Relaxed structures: CaSiO3

In CaSiO3, one Si atom in 6 (site 2 of 3) was replaced by B, Ga or In. All runs used one cell of 30 atoms, in which the atoms and the lattice relaxed.

CaSiO3 (P-1), relaxed in PBEsol (VASP):
{"group": "P-1", "cell": {"a": 7.079, "b": 7.325, "c": 7.918, "alpha": 103.45, "beta": 95.4, "gamma": 90.05}, "sites": [["Ca", "2i", 0.2375, 0.0712, 0.7954], ["Ca", "2i", 0.2403, 0.576, 0.7994], ["Ca", "2i", 0.4707, 0.2487, 0.4936], ["O", "2i", 0.0911, 0.5114, 0.2724], ["O", "2i", 0.092, 0.8712, 0.2695], ["O", "2i", 0.1718, 0.2731, 0.5976], ["O", "2i", 0.202, 0.7697, 0.5726], ["O", "2i", 0.2296, 0.1795, 0.2209], ["O", "2i", 0.2646, 0.8666, 0.9776], ["O", "2i", 0.2658, 0.3732, 0.9795], ["O", "2i", 0.4658, 0.466, 0.3049], ["O", "2i", 0.4667, 0.935, 0.3027], ["Si", "2i", 0.0564, 0.724, 0.3976], ["Si", "2i", 0.27, 0.3887, 0.1845], ["Si", "2i", 0.2706, 0.9529, 0.184]]}

B substituting for Si (site 2 of 3) in CaSiO3 (P-1), 1 in 6, spin-polarized, relaxed in PBEsol (VASP):
30
Lattice="7.0173 -0.024 -0.0577 -0.0309 7.2897 0.0011 -0.7798 -1.8264 7.5879" pbc="T T T"
O 5.099 0.944 0.094
O 5.083 4.515 0.117
O 1.871 6.34 0.077
Si 1.701 2.405 1.389
Ca 5.162 2.707 1.484
Ca 5.178 6.416 1.489
B 1.623 6.66 1.475
O 1.374 0.819 1.671
O 0.452 5.934 2.039
O 0.417 3.239 2.056
O 2.883 6.276 2.106
O 3.015 2.776 2.279
Si 0.099 4.608 2.982
O 5.489 4.59 2.982
O 5.254 0.88 3.188
Ca 2.882 0.895 3.677
Ca 3.283 4.518 3.741
O 0.96 4.57 4.36
Si 6.168 0.893 4.517
O 0.765 0.917 4.554
O 3.214 -0.851 5.179
O 3.189 2.627 5.214
O 5.837 -0.426 5.488
O 5.817 2.205 5.492
O 4.838 4.537 5.885
Si 4.503 -1.168 6.118
Ca 1.085 -0.955 6.054
Ca 1.081 2.723 6.123
Si 4.484 2.946 6.142
O 1.074 0.877 7.411

Ga substituting for Si (site 2 of 3) in CaSiO3 (P-1), 1 in 6, spin-polarized, relaxed in PBEsol (VASP):
30
Lattice="7.1429 0.0365 -0.0298 0.0318 7.389 -0.0003 -0.7783 -1.8593 7.7232" pbc="T T T"
O 5.287 0.964 0.145
O 5.22 4.618 0.13
Si 1.821 2.598 1.401
Ga 1.825 6.647 1.398
Ca 5.311 2.779 1.536
Ca 5.307 6.512 1.574
O 1.525 1.047 1.791
O 0.48 3.369 2.014
O 0.315 5.976 2.196
O 3.134 2.991 2.288
O 3.262 6.358 2.462
O 5.612 4.529 3.132
Si 0.085 4.608 3.082
O 5.353 0.976 3.297
Ca 2.975 0.917 3.782
Ca 3.422 4.624 3.909
O 1.023 4.566 4.401
O 0.73 0.904 4.617
Si 6.25 0.945 4.639
O 3.303 2.655 5.345
O 3.269 -0.786 5.401
O 5.905 -0.4 5.593
O 5.923 2.256 5.635
O 4.895 4.626 6.002
Ca 1.087 -0.952 6.09
Ca 1.108 2.768 6.085
Si 4.585 -1.154 6.283
Si 4.59 3.019 6.278
O 1.173 4.579 7.355
O 1.171 0.955 7.535

In substituting for Si (site 2 of 3) in CaSiO3 (P-1), 1 in 6, spin-polarized, relaxed in PBEsol (VASP):
30
Lattice="7.1931 0.0625 -0.0055 0.0583 7.4083 -0.0119 -0.763 -1.8794 7.8325" pbc="T T T"
O 5.355 0.988 0.142
O 5.282 4.713 0.148
Si 1.891 2.655 1.402
In 1.891 6.562 1.375
Ca 5.377 2.838 1.522
Ca 5.409 6.597 1.612
O 1.643 1.136 1.928
O 0.539 3.464 1.95
O 3.206 3.131 2.244
O 0.24 6.03 2.445
O 3.451 6.386 2.615
O 5.693 4.403 3.244
Si 0.104 4.556 3.16
O 5.398 1.047 3.37
Ca 3.036 0.922 3.88
Ca 3.503 4.609 4.008
O 1.095 4.461 4.432
O 0.719 0.893 4.675
Si 6.285 0.973 4.721
O 3.283 -0.782 5.524
O 3.367 2.648 5.462
O 5.92 -0.391 5.646
O 5.977 2.258 5.758
Ca 1.074 -0.963 6.103
Ca 1.138 2.712 6.126
O 4.936 4.65 6.073
Si 4.618 -1.146 6.381
Si 4.652 3.046 6.392
O 1.027 4.575 7.262
O 1.216 0.899 7.628
